Relaxed structures: SnGe2SiO8

The Si and Ge atoms of SnGe2SiO8 were arranged in different patterns on the sites that they share. All patterns used one cell of 24 atoms with 6 of these sites, and the atoms and the lattice relaxed.

SnGe2SiO8 (Pmmn), relaxed in PBEsol (GPAW):
{"group": "Pmmn", "origin": 2, "cell": {"a": 6.263, "b": 6.369, "c": 5.857}, "sites": [["Ge", "2a", 0.25, 0.25, 0.2445], ["Ge", "2b", 0.25, 0.75, 0.5013], ["O", "4e", 0.25, 0.5641, 0.2378], ["O", "4e", 0.25, 0.5677, 0.7609], ["O", "4f", 0.0409, 0.25, 0.0139], ["O", "4f", 0.0507, 0.25, 0.4838], ["Si", "2b", 0.25, 0.75, 0.9952], ["Sn", "2a", 0.25, 0.25, 0.7529]]}

SnGe2SiO8 (Pmm2), relaxed in PBEsol (GPAW):
{"group": "Pmm2", "cell": {"a": 6.265, "b": 6.385, "c": 5.855}, "sites": [["Ge", "1a", 0, 0, 0.0023], ["Ge", "1b", 0, 0.5, 0.254], ["Ge", "1b", 0, 0.5, 0.7454], ["Ge", "1c", 0.5, 0, 0.7487], ["O", "2e", 0.2003, 0, 0.7657], ["O", "2e", 0.2074, 0, 0.2349], ["O", "2f", 0.3055, 0.5, 0.2761], ["O", "2f", 0.3078, 0.5, 0.7215], ["O", "2g", 0, 0.3109, 0.9999], ["O", "2g", 0, 0.3125, 0.4999], ["O", "2h", 0.5, 0.1824, 0.0106], ["O", "2h", 0.5, 0.1895, 0.4877], ["Si", "1c", 0.5, 0, 0.2466], ["Si", "1d", 0.5, 0.5, 0.4963], ["Sn", "1a", 0, 0, 0.4978], ["Sn", "1d", 0.5, 0.5, 0.0001]]}

SnGe2SiO8 (Pmmm), relaxed in r2SCAN (VASP):
{"group": "Pmmm", "cell": {"a": 5.835, "b": 6.232, "c": 6.367}, "sites": [["Ge", "1b", 0.5, 0, 0], ["Ge", "1g", 0, 0.5, 0.5], ["Ge", "2j", 0.2473, 0, 0.5], ["O", "2q", 0, 0, 0.3134], ["O", "2r", 0, 0.5, 0.1811], ["O", "2s", 0.5, 0, 0.3086], ["O", "2t", 0.5, 0.5, 0.1781], ["O", "4y", 0.2656, 0.2094, 0], ["O", "4z", 0.2333, 0.299, 0.5], ["Si", "2k", 0.2546, 0.5, 0], ["Sn", "1a", 0, 0, 0], ["Sn", "1h", 0.5, 0.5, 0.5]]}

SnGe2SiO8 (Pmmm), relaxed in PBEsol (GPAW):
{"group": "Pmmm", "cell": {"a": 5.856, "b": 6.262, "c": 6.383}, "sites": [["Ge", "1b", 0.5, 0, 0], ["Ge", "1g", 0, 0.5, 0.5], ["Ge", "2j", 0.2478, 0, 0.5], ["O", "2q", 0, 0, 0.313], ["O", "2r", 0, 0.5, 0.1812], ["O", "2s", 0.5, 0, 0.3086], ["O", "2t", 0.5, 0.5, 0.1783], ["O", "4y", 0.2646, 0.2085, 0], ["O", "4z", 0.2346, 0.2997, 0.5], ["Si", "2k", 0.2541, 0.5, 0], ["Sn", "1a", 0, 0, 0], ["Sn", "1h", 0.5, 0.5, 0.5]]}
